Computed properties of CaLaC12 (P4/mmm)

This crystal was derived from SrLaC12 (P4/mmm; itself made from LaB6 by substitution) by replacing Sr by Ca.

Method
rev-vdW-DF2: plane-wave DFT (VASP), gave the structure

Computing times, on virtual CPUs of a shared server
Method | k-points | One run
rev-vdW-DF2 (VASP) | 7×7×3 | 2.6 min on 6 CPUs
One run is the wall time to compute the 14-atom cell from scratch, at fixed geometry with those k-points, plus any analysis of its bands, orbitals and charges, which differs between methods.

A machine-learned potential finds that this structure, once disturbed, distorts and gains at least 931 meV per atom. The density of states is a broadened average over interpolated bands, and can be 20% or more from the value at the Fermi level itself. The orbitals' densities at the program's own Fermi level add up to more than the rev-vdW-DF2 density of states. Two such values in three are over 10% too low, and some by half. The formation energy's elemental references include diamond-cubic C. The k-mesh alone can make changes of about 3% in the density of states, so its trend here is hardly resolved. A review of the runs doubts the density of states, as the average over energy may be centred away from the program's own Fermi level.

Structure
The crystal is tetragonal (P4/mmm). Its primitive cell in POSCAR format:
CaLaC12
1.0
4.3621 0 0
0 4.3621 0
0 0 10.3486
C Ca La
12 1 1
Direct
0.5 0.5 0.4387
0.5 0.5 0.1567
0.5 0.8561 0.1596
0.5 0.1439 0.1596
0.1439 0.5 0.1596
0.8561 0.5 0.1596
0.5 0.5 0.8433
0.5 0.5 0.5613
0.5 0.8561 0.8404
0.5 0.1439 0.8404
0.1439 0.5 0.8404
0.8561 0.5 0.8404
0 0 0
0 0 0.5

Properties
Property | rev-vdW-DF2
Formation energy (eV/atom) | 1.469
Volume per atom (Å³) | 14.07
Density of states within 0.4 eV of E_F (states/eV per atom) | 0.65

It has no band gap in rev-vdW-DF2, and the states at the Fermi level are mainly La f and C p. In Quantum ESPRESSO, rev-vdW-DF2 gives a density of states within 0.4 eV of E_F of 0.55 states/eV per atom.

Stability
In rev-vdW-DF2 it is unstable against its elements.